Relaxed structures: HfPdSi

Hydrostatic pressure was applied to HfPdSi. The atoms and the lattice relaxed at each pressure.

HfPdSi (Pnma), at 5 GPa, relaxed in PBE:
{"group": "Pnma", "cell": {"a": 6.534, "b": 3.857, "c": 7.547}, "sites": [["Hf", "4c", 0.0278, 0.25, 0.8213], ["Pd", "4c", 0.1431, 0.25, 0.4382], ["Si", "4c", 0.2414, 0.75, 0.6247]]}

HfPdSi (Pnma), at 10 GPa, relaxed in PBE:
{"group": "Pnma", "cell": {"a": 6.475, "b": 3.824, "c": 7.491}, "sites": [["Hf", "4c", 0.028, 0.25, 0.8216], ["Pd", "4c", 0.1433, 0.25, 0.4382], ["Si", "4c", 0.2413, 0.75, 0.6249]]}

HfPdSi (Pnma), at 15 GPa, relaxed in PBE:
{"group": "Pnma", "cell": {"a": 6.423, "b": 3.795, "c": 7.441}, "sites": [["Hf", "4c", 0.0281, 0.25, 0.8218], ["Pd", "4c", 0.1434, 0.25, 0.4383], ["Si", "4c", 0.2412, 0.75, 0.6252]]}
